Relaxed structures: Ti2Pt2NiCuAl2

In Ti2Pt2NiCuAl2, every Pt atom was replaced by Zn, Ru or Ir. Each began in the structure of Ti2Pt2NiCuAl2, and the atoms and the lattice relaxed within its symmetry.

Ti2Pt2NiCuAl2 (P-4m2), relaxed in optB86b-vdW (VASP):
{"group": "P-4m2", "cell": {"a": 4.31, "c": 6.102}, "sites": [["Al", "2g", 0, 0.5, 0.751], ["Cu", "1c", 0.5, 0.5, 0.5], ["Ni", "1a", 0, 0, 0], ["Pt", "1b", 0.5, 0.5, 0], ["Pt", "1d", 0, 0, 0.5], ["Ti", "2g", 0, 0.5, 0.2447]]}

Ti2Pt2NiCuAl2 (P-4m2), relaxed in MS-PBEl (VASP):
{"group": "P-4m2", "cell": {"a": 4.299, "c": 6.113}, "sites": [["Al", "2g", 0, 0.5, 0.7511], ["Cu", "1c", 0.5, 0.5, 0.5], ["Ni", "1a", 0, 0, 0], ["Pt", "1b", 0.5, 0.5, 0], ["Pt", "1d", 0, 0, 0.5], ["Ti", "2g", 0, 0.5, 0.2455]]}

Ti2Pt2NiCuAl2 (P-4m2), relaxed in LAK (VASP):
{"group": "P-4m2", "cell": {"a": 4.344, "c": 6.132}, "sites": [["Al", "2g", 0, 0.5, 0.7508], ["Cu", "1c", 0.5, 0.5, 0.5], ["Ni", "1a", 0, 0, 0], ["Pt", "1b", 0.5, 0.5, 0], ["Pt", "1d", 0, 0, 0.5], ["Ti", "2g", 0, 0.5, 0.245]]}

Ti2Pt2NiCuAl2 (P-4m2), relaxed in LDA (SIESTA):
{"group": "P-4m2", "cell": {"a": 4.254, "c": 6.022}, "sites": [["Al", "2g", 0, 0.5, 0.7508], ["Cu", "1c", 0.5, 0.5, 0.5], ["Ni", "1a", 0, 0, 0], ["Pt", "1b", 0.5, 0.5, 0], ["Pt", "1d", 0, 0, 0.5], ["Ti", "2g", 0, 0.5, 0.2448]]}

Ti2Zn2NiCuAl2 (P-4m2), relaxed in PBEsol (our DFT code):
{"group": "P-4m2", "cell": {"a": 4.255, "c": 6.001}, "sites": [["Al", "2g", 0, 0.5, 0.754], ["Cu", "1c", 0.5, 0.5, 0.5], ["Ni", "1a", 0, 0, 0], ["Ti", "2g", 0, 0.5, 0.2461], ["Zn", "1b", 0.5, 0.5, 0], ["Zn", "1d", 0, 0, 0.5]]}

Ti2Zn2NiCuAl2 (P-4m2), relaxed in optB86b-vdW (VASP):
{"group": "P-4m2", "cell": {"a": 4.283, "c": 6.04}, "sites": [["Al", "2g", 0, 0.5, 0.7543], ["Cu", "1c", 0.5, 0.5, 0.5], ["Ni", "1a", 0, 0, 0], ["Ti", "2g", 0, 0.5, 0.2461], ["Zn", "1b", 0.5, 0.5, 0], ["Zn", "1d", 0, 0, 0.5]]}

Ti2Zn2NiCuAl2 (P-4m2), relaxed in MS-PBEl (VASP):
{"group": "P-4m2", "cell": {"a": 4.294, "c": 6.031}, "sites": [["Al", "2g", 0, 0.5, 0.7545], ["Cu", "1c", 0.5, 0.5, 0.5], ["Ni", "1a", 0, 0, 0], ["Ti", "2g", 0, 0.5, 0.2466], ["Zn", "1b", 0.5, 0.5, 0], ["Zn", "1d", 0, 0, 0.5]]}

Ti2Zn2NiCuAl2 (P-4m2), relaxed in LAK (VASP):
{"group": "P-4m2", "cell": {"a": 4.331, "c": 6.084}, "sites": [["Al", "2g", 0, 0.5, 0.7544], ["Cu", "1c", 0.5, 0.5, 0.5], ["Ni", "1a", 0, 0, 0], ["Ti", "2g", 0, 0.5, 0.2475], ["Zn", "1b", 0.5, 0.5, 0], ["Zn", "1d", 0, 0, 0.5]]}

Ti2Zn2NiCuAl2 (P-4m2), relaxed in HSE06 (our DFT code):
{"group": "P-4m2", "cell": {"a": 4.274, "c": 6.084}, "sites": [["Al", "2g", 0, 0.5, 0.7559], ["Cu", "1c", 0.5, 0.5, 0.5], ["Ni", "1a", 0, 0, 0], ["Ti", "2g", 0, 0.5, 0.246], ["Zn", "1b", 0.5, 0.5, 0], ["Zn", "1d", 0, 0, 0.5]]}

Ti2Ru2NiCuAl2 (P-4m2), relaxed in PBEsol (our DFT code):
{"group": "P-4m2", "cell": {"a": 4.208, "c": 6.01}, "sites": [["Al", "2g", 0, 0.5, 0.7511], ["Cu", "1c", 0.5, 0.5, 0.5], ["Ni", "1a", 0, 0, 0], ["Ru", "1b", 0.5, 0.5, 0], ["Ru", "1d", 0, 0, 0.5], ["Ti", "2g", 0, 0.5, 0.2462]]}

Ti2Ru2NiCuAl2 (P-4m2), relaxed in optB86b-vdW (VASP):
{"group": "P-4m2", "cell": {"a": 4.233, "c": 6.04}, "sites": [["Al", "2g", 0, 0.5, 0.7512], ["Cu", "1c", 0.5, 0.5, 0.5], ["Ni", "1a", 0, 0, 0], ["Ru", "1b", 0.5, 0.5, 0], ["Ru", "1d", 0, 0, 0.5], ["Ti", "2g", 0, 0.5, 0.2462]]}

Ti2Ru2NiCuAl2 (P-4m2), relaxed in MS-PBEl (VASP):
{"group": "P-4m2", "cell": {"a": 4.235, "c": 6.048}, "sites": [["Al", "2g", 0, 0.5, 0.7512], ["Cu", "1c", 0.5, 0.5, 0.5], ["Ni", "1a", 0, 0, 0], ["Ru", "1b", 0.5, 0.5, 0], ["Ru", "1d", 0, 0, 0.5], ["Ti", "2g", 0, 0.5, 0.2471]]}

Ti2Ru2NiCuAl2 (P-4m2), relaxed in LAK (VASP):
{"group": "P-4m2", "cell": {"a": 4.276, "c": 6.094}, "sites": [["Al", "2g", 0, 0.5, 0.751], ["Cu", "1c", 0.5, 0.5, 0.5], ["Ni", "1a", 0, 0, 0], ["Ru", "1b", 0.5, 0.5, 0], ["Ru", "1d", 0, 0, 0.5], ["Ti", "2g", 0, 0.5, 0.2471]]}

Ti2Ru2NiCuAl2 (P-4m2), relaxed in HSE06 (our DFT code):
{"group": "P-4m2", "cell": {"a": 4.18, "c": 6.137}, "sites": [["Al", "2g", 0, 0.5, 0.7501], ["Cu", "1c", 0.5, 0.5, 0.5], ["Ni", "1a", 0, 0, 0], ["Ru", "1b", 0.5, 0.5, 0], ["Ru", "1d", 0, 0, 0.5], ["Ti", "2g", 0, 0.5, 0.2499]]}

Ti2Ir2NiCuAl2 (P-4m2), relaxed in optB86b-vdW (VASP):
{"group": "P-4m2", "cell": {"a": 4.262, "c": 6.07}, "sites": [["Al", "2g", 0, 0.5, 0.7506], ["Cu", "1c", 0.5, 0.5, 0.5], ["Ir", "1b", 0.5, 0.5, 0], ["Ir", "1d", 0, 0, 0.5], ["Ni", "1a", 0, 0, 0], ["Ti", "2g", 0, 0.5, 0.2469]]}

Ti2Ir2NiCuAl2 (P-4m2), relaxed in MS-PBEl (VASP):
{"group": "P-4m2", "cell": {"a": 4.253, "c": 6.077}, "sites": [["Al", "2g", 0, 0.5, 0.7505], ["Cu", "1c", 0.5, 0.5, 0.5], ["Ir", "1b", 0.5, 0.5, 0], ["Ir", "1d", 0, 0, 0.5], ["Ni", "1a", 0, 0, 0], ["Ti", "2g", 0, 0.5, 0.2475]]}

Ti2Ir2NiCuAl2 (P-4m2), relaxed in LAK (VASP):
{"group": "P-4m2", "cell": {"a": 4.285, "c": 6.121}, "sites": [["Al", "2g", 0, 0.5, 0.7503], ["Cu", "1c", 0.5, 0.5, 0.5], ["Ir", "1b", 0.5, 0.5, 0], ["Ir", "1d", 0, 0, 0.5], ["Ni", "1a", 0, 0, 0], ["Ti", "2g", 0, 0.5, 0.2476]]}

Ti2Ir2NiCuAl2 (P-4m2), relaxed in HSE06 (our DFT code):
{"group": "P-4m2", "cell": {"a": 4.305, "c": 5.901}, "sites": [["Al", "2g", 0, 0.5, 0.7488], ["Cu", "1c", 0.5, 0.5, 0.5], ["Ir", "1b", 0.5, 0.5, 0], ["Ir", "1d", 0, 0, 0.5], ["Ni", "1a", 0, 0, 0], ["Ti", "2g", 0, 0.5, 0.2477]]}

Ti2Ir2NiCuAl2 (P-4m2), relaxed in LDA (SIESTA):
{"group": "P-4m2", "cell": {"a": 4.207, "c": 5.996}, "sites": [["Al", "2g", 0, 0.5, 0.7504], ["Cu", "1c", 0.5, 0.5, 0.5], ["Ir", "1b", 0.5, 0.5, 0], ["Ir", "1d", 0, 0, 0.5], ["Ni", "1a", 0, 0, 0], ["Ti", "2g", 0, 0.5, 0.247]]}
